Relaxed structures: ZrSnN2Cl2

Sheets with different numbers of (100) layers were taken from layered ZrSnN2Cl2, stacked as in the bulk. Indices refer to the conventional cell of the ordered crystal (C2/m). On the hexagonal axes of the simpler crystal in which Zr and Sn aren't told apart, (100) is of the type {0001}. Each sheet stands free in vacuum, and its atoms and in-plane lattice relaxed.

ZrSnN2Cl2 (C2/m), relaxed in optB88-vdW (SIESTA):
{"group": "C2/m", "cell": {"a": 19.019, "b": 3.558, "c": 6.452, "beta": 95.32}, "sites": [["Cl", "4i", 0.0765, 0.5, 0.2048], ["Cl", "4i", 0.0793, 0, 0.6653], ["N", "4i", 0.1986, 0.5, 0.8971], ["N", "4i", 0.2055, 0, 0.3945], ["Sn", "4i", 0.1767, 0, 0.0638], ["Zr", "4i", 0.1757, 0.5, 0.5558]]}

A sheet of ZrSnN2Cl2 (C2/m), 1 layer, relaxed in PBE+D3(BJ) (GPAW):
12
Lattice="6.3402 0 0 0 3.4999 0 0 0 19.4786" pbc="T T F"
Cl 4.107 0 6.519
Cl 1.142 1.75 6.501
Zr 3.232 1.75 8.35
Sn 0.105 0 8.387
N 5.366 1.75 8.78
N 2.142 0 8.899
N 3.342 1.75 10.579
N 0.118 0 10.699
Zr 2.253 0 11.129
Sn 5.379 1.75 11.092
Cl 4.342 0 12.978
Cl 1.377 1.75 12.959

A sheet of ZrSnN2Cl2 (C2/m), 1 layer, relaxed in optB88-vdW (SIESTA):
12
Lattice="6.4494 0 0 0 3.5531 0 0 0 19.4786" pbc="T T F"
Cl 4.147 0 6.495
Cl 1.189 1.777 6.457
Sn 0.107 0 8.35
Zr 3.28 1.777 8.329
N 5.439 1.777 8.765
N 2.188 0 8.898
N 3.391 1.777 10.58
N 0.14 0 10.713
Zr 2.299 0 11.149
Sn 5.472 1.777 11.129
Cl 4.39 0 13.022
Cl 1.432 1.777 12.984

A sheet of ZrSnN2Cl2 (C2/m), 2 layers, relaxed in PBE+D3(BJ) (GPAW):
24
Lattice="6.3385 0 0 0 3.5009 0 0 0 28.912" pbc="T T F"
Cl 4.107 0 6.514
Cl 1.144 1.75 6.496
Zr 3.233 1.75 8.345
Sn 0.106 0 8.381
N 5.367 1.75 8.773
N 2.144 0 8.894
N 3.343 1.75 10.574
N 0.117 0 10.691
Zr 2.253 0 11.12
Sn 5.38 1.75 11.086
Cl 1.369 1.75 12.939
Cl 4.34 0 12.969
Cl 0.287 0 15.943
Cl 3.258 1.75 15.973
Zr 2.374 0 17.791
Sn 5.585 1.75 17.826
N 4.509 0 18.221
N 1.284 1.75 18.338
N 2.483 0 20.018
N 5.598 1.75 20.139
Sn 4.521 0 20.531
Zr 1.394 1.75 20.567
Cl 0.519 0 22.398
Cl 3.483 1.75 22.416

A sheet of ZrSnN2Cl2 (C2/m), 2 layers, relaxed in optB88-vdW (SIESTA):
24
Lattice="6.4502 0 0 0 3.5558 0 0 0 28.912" pbc="T T F"
Cl 1.192 1.778 6.446
Cl 4.148 0 6.483
Sn 0.108 0 8.339
Zr 3.282 1.778 8.316
N 5.441 1.778 8.752
N 2.19 0 8.886
N 3.394 1.778 10.569
N 0.139 0 10.698
Zr 2.3 0 11.135
Sn 5.475 1.778 11.116
Cl 4.39 0 13.013
Cl 1.421 1.778 12.959
Cl 0.318 0 15.899
Cl 3.287 1.778 15.953
Zr 2.408 0 17.777
Sn 5.684 1.778 17.796
N 4.57 0 18.213
N 1.315 1.778 18.342
N 2.518 0 20.026
N 5.718 1.778 20.16
Sn 4.6 0 20.573
Zr 1.426 1.778 20.596
Cl 0.56 0 22.429
Cl 3.517 1.778 22.466
